Relaxed structures: AlSb

Films of AlSb with (11-20) faces were cut to different thicknesses. Each has the bulk's composition, and bare surfaces. The in-plane lattice was held at the bulk's, and all atoms relaxed.

AlSb (P63mc), relaxed in rSCAN (VASP):
{"group": "P6_3mc", "cell": {"a": 4.358, "c": 7.184}, "sites": [["Al", "2b", "1/3", "2/3", 0.0006], ["Sb", "2b", "1/3", "2/3", 0.3744]]}

The (11-20) surface of AlSb (P63mc), 6.5 Å film, relaxed in r2SCAN (VASP):
12
Lattice="7.1841 0 0 0 7.5498 0 0 0 17.3408" pbc="T T F"
Sb 4.528 1.415 6.26
Sb 0.936 6.135 6.26
Al 7.01 0.863 6.966
Al 3.418 6.686 6.966
Al 3.746 2.376 8.67
Sb 1.016 2.565 8.67
Sb 4.608 4.985 8.67
Al 0.154 5.173 8.67
Al 7.01 0.863 10.375
Al 3.418 6.686 10.375
Sb 4.528 1.415 11.08
Sb 0.936 6.135 11.08

The (11-20) surface of AlSb (P63mc), 6.5 Å film, relaxed in rSCAN (VASP):
12
Lattice="7.1839 0 0 0 7.5477 0 0 0 17.3408" pbc="T T F"
Sb 4.528 1.414 6.26
Sb 0.936 6.134 6.26
Al 7.011 0.865 6.963
Al 3.419 6.683 6.963
Al 3.744 2.375 8.67
Sb 1.016 2.565 8.67
Sb 4.608 4.983 8.67
Al 0.152 5.173 8.67
Al 7.011 0.865 10.378
Al 3.419 6.683 10.378
Sb 4.528 1.414 11.081
Sb 0.936 6.134 11.081

The (11-20) surface of AlSb (P63mc), 8.7 Å film, relaxed in r2SCAN (VASP):
16
Lattice="7.1841 0 0 0 7.5498 0 0 0 19.5111" pbc="T T F"
Sb 4.516 1.38 6.245
Sb 0.924 6.17 6.245
Al 6.967 0.844 7.051
Al 3.375 6.706 7.051
Al 3.694 2.447 8.563
Al 0.102 5.103 8.563
Sb 0.987 2.547 8.692
Sb 4.579 5.003 8.692
Sb 4.579 1.228 10.819
Sb 0.987 6.322 10.819
Al 0.102 1.328 10.948
Al 3.694 6.222 10.948
Al 3.375 2.931 12.46
Al 6.967 4.619 12.46
Sb 0.924 2.395 13.266
Sb 4.516 5.155 13.266

The (11-20) surface of AlSb (P63mc), 8.7 Å film, relaxed in rSCAN (VASP):
16
Lattice="7.1839 0 0 0 7.5477 0 0 0 19.5111" pbc="T T F"
Sb 4.516 1.38 6.245
Sb 0.924 6.168 6.245
Al 6.969 0.846 7.044
Al 3.377 6.701 7.044
Al 3.693 2.447 8.563
Al 0.101 5.1 8.563
Sb 0.986 2.545 8.691
Sb 4.578 5.003 8.691
Sb 4.578 1.229 10.82
Sb 0.986 6.319 10.82
Al 0.101 1.326 10.948
Al 3.693 6.221 10.948
Al 3.377 2.927 12.467
Al 6.969 4.62 12.467
Sb 0.924 2.394 13.266
Sb 4.516 5.154 13.266

The (11-20) surface of AlSb (P63mc), 10.9 Å film, relaxed in r2SCAN (VASP):
20
Lattice="7.1841 0 0 0 7.5498 0 0 0 21.6815" pbc="T T F"
Sb 4.495 1.39 6.261
Sb 0.903 6.16 6.261
Al 6.948 0.84 7.037
Al 3.356 6.71 7.037
Al 3.676 2.447 8.587
Al 0.084 5.103 8.587
Sb 0.975 2.557 8.653
Sb 4.567 4.993 8.653
Al 0.073 1.276 10.841
Sb 4.556 1.264 10.841
Sb 0.964 6.286 10.841
Al 3.665 6.274 10.841
Sb 0.975 2.557 13.029
Sb 4.567 4.993 13.029
Al 3.676 2.447 13.095
Al 0.084 5.103 13.095
Al 6.948 0.84 14.645
Al 3.356 6.71 14.645
Sb 4.495 1.39 15.421
Sb 0.903 6.16 15.421

The (11-20) surface of AlSb (P63mc), 10.9 Å film, relaxed in rSCAN (VASP):
20
Lattice="7.1839 0 0 0 7.5477 0 0 0 21.6815" pbc="T T F"
Sb 4.496 1.39 6.26
Sb 0.904 6.157 6.26
Al 6.951 0.842 7.03
Al 3.359 6.706 7.03
Al 3.675 2.447 8.587
Al 0.083 5.101 8.587
Sb 0.975 2.555 8.653
Sb 4.567 4.992 8.653
Al 0.07 1.275 10.841
Sb 4.555 1.264 10.841
Sb 0.963 6.283 10.841
Al 3.662 6.273 10.841
Sb 0.975 2.555 13.029
Sb 4.567 4.992 13.029
Al 3.675 2.447 13.095
Al 0.083 5.101 13.095
Al 6.951 0.842 14.651
Al 3.359 6.706 14.651
Sb 4.496 1.39 15.421
Sb 0.904 6.157 15.421

The (11-20) surface of AlSb (P63mc), 13.0 Å film, relaxed in r2SCAN (VASP):
24
Lattice="7.1841 0 0 0 7.5498 0 0 0 23.8519" pbc="T T F"
Sb 4.488 1.386 6.249
Sb 0.896 6.164 6.249
Al 6.94 0.842 7.035
Al 3.348 6.708 7.035
Al 3.661 2.455 8.565
Al 0.069 5.095 8.565
Sb 0.962 2.552 8.666
Sb 4.554 4.998 8.666
Sb 4.547 1.257 10.806
Sb 0.955 6.293 10.806
Al 0.056 1.272 10.86
Al 3.648 6.278 10.86
Sb 0.955 2.518 13.046
Al 3.648 2.503 12.992
Al 0.056 5.047 12.992
Sb 4.547 5.032 13.046
Sb 4.554 1.223 15.186
Sb 0.962 6.327 15.186
Al 0.069 1.32 15.287
Al 3.661 6.23 15.287
Al 3.348 2.933 16.817
Al 6.94 4.617 16.817
Sb 0.896 2.389 17.603
Sb 4.488 5.161 17.603

The (11-20) surface of AlSb (P63mc), 13.0 Å film, relaxed in PBEsol (VASP):
24
Lattice="7.1594 0 0 0 7.5326 0 0 0 23.8519" pbc="T T F"
Sb 4.47 1.383 6.247
Sb 0.89 6.149 6.247
Al 6.899 0.818 7.096
Al 3.319 6.715 7.096
Al 3.653 2.434 8.566
Al 0.074 5.098 8.566
Sb 0.962 2.558 8.68
Sb 4.542 4.974 8.68
Sb 4.536 1.248 10.802
Sb 0.956 6.285 10.802
Al 0.063 1.276 10.864
Al 3.643 6.257 10.864
Sb 0.956 2.519 13.05
Al 3.643 2.49 12.988
Al 0.063 5.042 12.988
Sb 4.536 5.014 13.05
Sb 4.542 1.208 15.172
Sb 0.962 6.325 15.172
Al 0.074 1.332 15.286
Al 3.653 6.201 15.286
Al 3.319 2.948 16.756
Al 6.899 4.584 16.756
Sb 0.89 2.383 17.605
Sb 4.47 5.15 17.605

The (11-20) surface of AlSb (P63mc), 13.0 Å film, relaxed in rSCAN (VASP):
24
Lattice="7.1839 0 0 0 7.5477 0 0 0 23.8519" pbc="T T F"
Sb 4.489 1.386 6.248
Sb 0.897 6.162 6.248
Al 6.943 0.844 7.028
Al 3.351 6.703 7.028
Al 3.66 2.455 8.565
Al 0.068 5.092 8.565
Sb 0.961 2.55 8.665
Sb 4.553 4.997 8.665
Sb 4.546 1.257 10.806
Sb 0.954 6.291 10.806
Al 0.054 1.271 10.859
Al 3.646 6.277 10.859
Sb 0.954 2.517 13.046
Al 3.646 2.503 12.993
Al 0.054 5.045 12.993
Sb 4.546 5.031 13.046
Sb 4.553 1.224 15.187
Sb 0.961 6.324 15.187
Al 0.068 1.319 15.287
Al 3.66 6.229 15.287
Al 3.351 2.929 16.824
Al 6.943 4.618 16.824
Sb 0.897 2.388 17.604
Sb 4.489 5.16 17.604
